Relaxed structures: LaIrAs

A uniaxial stress strained LaIrAs along [100]. Positive strain is tensile. The atoms and the rest of the lattice relaxed, so that the only stress is the imposed one.

LaIrAs (I41md), relaxed in r2SCAN (VASP):
{"group": "I4_1md", "cell": {"a": 4.22, "c": 14.937}, "sites": [["As", "4a", 0, 0, 0.4208], ["Ir", "4a", 0, 0, 0.5861], ["La", "4a", 0, 0, 0.9997]]}

LaIrAs (I41md), relaxed in PBEsol (VASP):
{"group": "I4_1md", "cell": {"a": 4.173, "c": 14.879}, "sites": [["As", "4a", 0, 0, 0.4209], ["Ir", "4a", 0, 0, 0.5856], ["La", "4a", 0, 0, 0.0001]]}

LaIrAs (I41md), -1.5% uniaxial strain along [100], relaxed in r2SCAN (VASP):
{"group": "Imm2", "cell": {"a": 4.157, "b": 4.242, "c": 15.017}, "sites": [["As", "2a", 0, 0, 0.6705], ["As", "2b", 0, 0.5, 0.4213], ["Ir", "2a", 0, 0, 0.8346], ["Ir", "2b", 0, 0.5, 0.586], ["La", "2a", 0, 0, 0.2499], ["La", "2b", 0, 0.5, 0.0009]]}

LaIrAs (I41md), -1.5% uniaxial strain along [100], relaxed in PBEsol (VASP):
{"group": "Imm2", "cell": {"a": 4.11, "b": 4.194, "c": 14.964}, "sites": [["As", "2a", 0, 0, 0.6705], ["As", "2b", 0, 0.5, 0.4214], ["Ir", "2a", 0, 0, 0.834], ["Ir", "2b", 0, 0.5, 0.5856], ["La", "2a", 0, 0, 0.2505], ["La", "2b", 0, 0.5, 0.0012]]}

LaIrAs (I41md), -3% uniaxial strain along [100], relaxed in r2SCAN (VASP):
{"group": "Imm2", "cell": {"a": 4.093, "b": 4.261, "c": 15.11}, "sites": [["As", "2a", 0, 0, 0.6702], ["As", "2b", 0, 0.5, 0.4216], ["Ir", "2a", 0, 0, 0.8332], ["Ir", "2b", 0, 0.5, 0.5857], ["La", "2a", 0, 0, 0.2502], ["La", "2b", 0, 0.5, 0.0023]]}

LaIrAs (I41md), -3% uniaxial strain along [100], relaxed in PBEsol (VASP):
{"group": "Imm2", "cell": {"a": 4.048, "b": 4.207, "c": 15.081}, "sites": [["As", "2a", 0, 0, 0.4218], ["As", "2b", 0, 0.5, 0.6701], ["Ir", "2a", 0, 0, 0.5848], ["Ir", "2b", 0, 0.5, 0.8323], ["La", "2a", 0, 0, 0.003], ["La", "2b", 0, 0.5, 0.2513]]}

LaIrAs (I41md), -4.5% uniaxial strain along [100], relaxed in r2SCAN (VASP):
{"group": "Imm2", "cell": {"a": 4.03, "b": 4.27, "c": 15.238}, "sites": [["As", "2a", 0, 0, 0.67], ["As", "2b", 0, 0.5, 0.4218], ["Ir", "2a", 0, 0, 0.8316], ["Ir", "2b", 0, 0.5, 0.5846], ["La", "2a", 0, 0, 0.2509], ["La", "2b", 0, 0.5, 0.0042]]}

LaIrAs (I41md), -4.5% uniaxial strain along [100], relaxed in PBEsol (VASP):
{"group": "Imm2", "cell": {"a": 3.985, "b": 4.223, "c": 15.185}, "sites": [["As", "2a", 0, 0, 0.6697], ["As", "2b", 0, 0.5, 0.4221], ["Ir", "2a", 0, 0, 0.8308], ["Ir", "2b", 0, 0.5, 0.5842], ["La", "2a", 0, 0, 0.2519], ["La", "2b", 0, 0.5, 0.0046]]}

LaIrAs (I41md), -4.5% uniaxial strain along [100], other dimensions held, relaxed in r2SCAN (VASP):
{"group": "Imm2", "cell": {"a": 4.03, "b": 4.22, "c": 14.935}, "sites": [["As", "2a", 0, 0, 0.4219], ["As", "2b", 0, 0.5, 0.6698], ["Ir", "2a", 0, 0, 0.5859], ["Ir", "2b", 0, 0.5, 0.8328], ["La", "2a", 0, 0, 0.0021], ["La", "2b", 0, 0.5, 0.2506]]}

LaIrAs (I41md), -4.5% uniaxial strain along [100], other dimensions held, relaxed in PBEsol (VASP):
{"group": "Imm2", "cell": {"a": 3.985, "b": 4.173, "c": 14.876}, "sites": [["As", "2a", 0, 0, 0.4222], ["As", "2b", 0, 0.5, 0.6696], ["Ir", "2a", 0, 0, 0.5855], ["Ir", "2b", 0, 0.5, 0.832], ["La", "2a", 0, 0, 0.0024], ["La", "2b", 0, 0.5, 0.2514]]}
